Relaxed structures: Sc2PdCu2

In Sc2PdCu2, every Sc atom was replaced by Zr or Hf. Each began in the structure of Sc2PdCu2, and the atoms and the lattice relaxed within its symmetry.

Sc2PdCu2 (I4/mmm), relaxed in PBEsol (our DFT code):
{"group": "I4/mmm", "cell": {"a": 3.287, "c": 14.546}, "sites": [["Cu", "4e", 0, 0, 0.2089], ["Pd", "2a", 0, 0, 0], ["Sc", "4e", 0, 0, 0.3911]]}

Sc2PdCu2 (I4/mmm), relaxed in BEEF-vdW (VASP):
{"group": "I4/mmm", "cell": {"a": 3.354, "c": 14.872}, "sites": [["Cu", "4e", 0, 0, 0.2079], ["Pd", "2a", 0, 0, 0], ["Sc", "4e", 0, 0, 0.3913]]}

Sc2PdCu2 (I4/mmm), relaxed in HSE03 (our DFT code):
{"group": "I4/mmm", "cell": {"a": 3.335, "c": 14.762}, "sites": [["Cu", "4e", 0, 0, 0.2087], ["Pd", "2a", 0, 0, 0], ["Sc", "4e", 0, 0, 0.3912]]}

Zr2PdCu2 (I4/mmm), unstable to distortion according to a learned potential, relaxed in BEEF-vdW (VASP):
{"group": "I4/mmm", "cell": {"a": 3.201, "c": 16.673}, "sites": [["Cu", "4e", 0, 0, 0.2142], ["Pd", "2a", 0, 0, 0], ["Zr", "4e", 0, 0, 0.3884]]}

Zr2PdCu2 (I4/mmm), unstable to distortion according to a learned potential, relaxed in r2SCAN (our DFT code):
{"group": "I4/mmm", "cell": {"a": 3.15, "c": 16.603}, "sites": [["Cu", "4e", 0, 0, 0.2156], ["Pd", "2a", 0, 0, 0], ["Zr", "4e", 0, 0, 0.3877]]}

Hf2PdCu2 (I4/mmm), relaxed in BEEF-vdW (VASP):
{"group": "I4/mmm", "cell": {"a": 3.269, "c": 15.648}, "sites": [["Cu", "4e", 0, 0, 0.2108], ["Hf", "4e", 0, 0, 0.3897], ["Pd", "2a", 0, 0, 0]]}

Hf2PdCu2 (I4/mmm), relaxed in r2SCAN (our DFT code):
{"group": "I4/mmm", "cell": {"a": 3.239, "c": 15.419}, "sites": [["Cu", "4e", 0, 0, 0.2115], ["Hf", "4e", 0, 0, 0.3892], ["Pd", "2a", 0, 0, 0]]}

Hf2PdCu2 (I4/mmm), relaxed in HSE06 (our DFT code):
{"group": "I4/mmm", "cell": {"a": 3.3, "c": 15.15}, "sites": [["Cu", "4e", 0, 0, 0.21], ["Hf", "4e", 0, 0, 0.3902], ["Pd", "2a", 0, 0, 0]]}

Hf2PdCu2 (I4/mmm), relaxed in HSE03 (our DFT code):
{"group": "I4/mmm", "cell": {"a": 3.284, "c": 15.323}, "sites": [["Cu", "4e", 0, 0, 0.2107], ["Hf", "4e", 0, 0, 0.3903], ["Pd", "2a", 0, 0, 0]]}
